Computed properties of BaCu2BiSb (Pmmn)

BaCu2BiSb was built from BaAu2BiSb (P21/m) by replacing Au by Cu.

Structure relaxed by r2SCAN in the program VASP. Relaxed separately: PBEsol (VASP) and the machine-learned potential PET-OMat-S.

Computing times, on virtual CPUs of a shared Intel Xeon server
Method | k-points | One run
r2SCAN (VASP) | 6×7×3 | not given
r2SCAN (GPAW) | 6×7×3 | 6.9 min on 8 CPUs
PBEsol (VASP) | 6×7×3 | not given
PET-OMat-S | n/a | under 1 s on 1 CPU
One run is the wall time to compute the 10-atom cell from scratch, at fixed geometry with those k-points, plus any analysis of its bands, orbitals and charges, which differs between methods.

To within 0.02 Å, the relaxed crystal has the higher symmetry P4/nmm. In a test of crystals so near a higher symmetry, about one in twenty had stopped over 1 meV per atom short of its minimum. In a related crystal, the density of states at E_F still moved on a denser k-mesh. The density of states is a broadened average over interpolated bands, and can be 20% or more from the value at the Fermi level itself.

Property | r2SCAN | PBEsol | PET-OMat-S
Formation energy (eV/atom) | −0.497 | −0.452 | −0.406
Volume per atom (Å³) | 24.64 | 23.75 | 25.09
Bulk modulus (GPa) | n/a | n/a | 52
Density of states at E_F (states/eV per atom) | 0.34 | 0.35 | n/a

It has no band gap in r2SCAN.

At 0 K, PET-OMat-S finds no imaginary vibration in a supercell of 40 atoms.

The crystal is orthorhombic (Pmmn). Its primitive cell in POSCAR format:
BaCu2BiSb
1.0
4.7618 0 0.0503
0 4.7495 0
-0.115 0 10.8936
Sb Ba Cu Bi
2 2 4 2
Direct
0.25 0.75 0.8783
0.75 0.25 0.1217
0.25 0.75 0.2305
0.75 0.25 0.7695
0.25 0.75 0.6396
0.75 0.25 0.3604
0.75 0.75 0
0.25 0.25 0
0.75 0.75 0.5007
0.25 0.25 0.4993